Relaxed structures: Mn2Au9Ag

In Mn2Au9Ag, one Au atom in 18 (site 4 of 4) was replaced by Pd or In. All runs used one cell of 24 atoms, in which the atoms and the lattice relaxed.

Mn2Au9Ag (P4/mmm), spin-polarized, not the ground state, relaxed in PBEsol:
{"group": "P4/mmm", "cell": {"a": 4.069, "c": 12.043}, "sites": [["Ag", "1a", 0, 0, 0], ["Au", "1c", 0.5, 0.5, 0], ["Au", "2e", 0, 0.5, 0.5], ["Au", "2h", 0.5, 0.5, 0.3355], ["Au", "4i", 0, 0.5, 0.171], ["Mn", "2g", 0, 0, 0.3323]]}

Pd substituting for Au (site 4 of 4) in Mn2Au9Ag (P4/mmm), 1 in 18, spin-polarized, not the ground state, relaxed in PBEsol:
24
Lattice="4.0532 4.0787 0 4.0532 -4.0787 0 -4.0532 0 -11.9629" pbc="T T T"
Ag 0 -4.073 -11.944
Au -2.007 -2.039 -11.937
Au 2.007 -2.039 -11.937
Ag 0 -0.006 -11.944
Pd 0 -2.039 -9.891
Au -2.027 0 -9.923
Au 2.027 0 -9.923
Au 0 2.039 -9.921
Au 2.022 -2.039 -7.969
Mn 0 -0.044 -8.03
Mn 4.053 0.044 -8.03
Au 2.031 2.039 -7.969
Au 0 -2.039 -5.985
Au -2.027 0 -5.99
Au 2.027 0 -5.99
Au 0 2.039 -6.002
Au 2.029 -2.039 -4.009
Mn 0 0.002 -3.976
Mn 4.053 -0.002 -3.976
Au 2.024 2.039 -4.009
Au 4.053 -2.039 -2.032
Au 2.027 0 -2.034
Au 6.08 0 -2.034
Au 4.053 2.039 -2.025

Pd substituting for Au (site 4 of 4) in Mn2Au9Ag (P4/mmm), 1 in 18, spin-polarized, not the ground state, relaxed in r2SCAN:
24
Lattice="4.0978 4.1277 0 4.0978 -4.1277 0 -4.0978 0 -12.11" pbc="T T T"
Ag 0 -4.121 -12.09
Au -2.027 -2.064 -12.081
Au 2.027 -2.064 -12.081
Ag 0 -0.007 -12.09
Au -2.049 0 -10.052
Au 2.049 0 -10.052
Au 0 2.064 -10.05
Pd 0 -2.064 -10.018
Au 2.043 -2.064 -8.073
Mn 0 -0.044 -8.136
Mn 4.098 0.044 -8.136
Au 2.055 2.064 -8.073
Au 0 -2.064 -6.057
Au -2.049 0 -6.062
Au 2.049 0 -6.062
Au 0 2.064 -6.081
Au 2.052 -2.064 -4.054
Au 2.046 2.064 -4.054
Mn 0 0.002 -4.021
Mn 4.098 -0.002 -4.021
Au 2.049 0 -2.052
Au 6.147 0 -2.052
Au 4.098 -2.064 -2.049
Au 4.098 2.064 -2.042

In substituting for Au (site 4 of 4) in Mn2Au9Ag (P4/mmm), 1 in 18, spin-polarized, not the ground state, relaxed in PBEsol:
24
Lattice="4.022 4.0717 0 4.022 -4.0717 0 -4.022 0 -12.2845" pbc="T T T"
In 0 -2.036 -10.275
Au -2.011 0 -10.158
Au 2.011 0 -10.158
Au 0 2.036 -10.163
Au 1.952 -2.036 -8.142
Mn 4.022 -0.069 -8.135
Mn 0 0.069 -8.135
Au 2.07 2.036 -8.142
Au 4.022 -2.036 -6.135
Au 2.011 0 -6.128
Au 6.033 0 -6.128
Au 4.022 2.036 -6.107
Au 2.018 -2.036 -4.129
Mn 0 0 -4.084
Mn 4.022 0 -4.084
Au 2.004 2.036 -4.129
Au 4.022 -2.036 -2.123
Au 2.011 0 -2.122
Au 6.033 0 -2.122
Au 4.022 2.036 -2.133
Au 2.012 -2.036 -0.039
Ag 4.022 0.03 -0.019
Au 2.01 2.036 -0.039
Ag 4.022 4.042 -0.019

In substituting for Au (site 4 of 4) in Mn2Au9Ag (P4/mmm), 1 in 18, spin-polarized, not the ground state, relaxed in r2SCAN:
24
Lattice="4.0484 4.1354 0 4.0484 -4.1354 0 -4.0484 0 -12.456" pbc="T T T"
In 0 -2.068 -10.441
Au -2.024 0 -10.299
Au 2.024 0 -10.299
Au 0 2.068 -10.31
Au 1.945 -2.068 -8.263
Au 2.104 2.068 -8.263
Mn 4.048 -0.087 -8.245
Mn 0 0.087 -8.245
Au 4.048 -2.068 -6.225
Au 2.024 0 -6.212
Au 6.073 0 -6.212
Au 4.048 2.068 -6.184
Au 2.03 -2.068 -4.182
Au 2.018 2.068 -4.182
Mn 0 -0.003 -4.136
Mn 4.048 0.003 -4.136
Au 4.048 -2.068 -2.155
Au 2.024 0 -2.148
Au 6.073 0 -2.148
Au 4.048 2.068 -2.149
Au 2.035 -2.068 -0.041
Ag 4.048 0.04 -0.021
Au 2.013 2.068 -0.041
Ag 4.048 4.096 -0.021
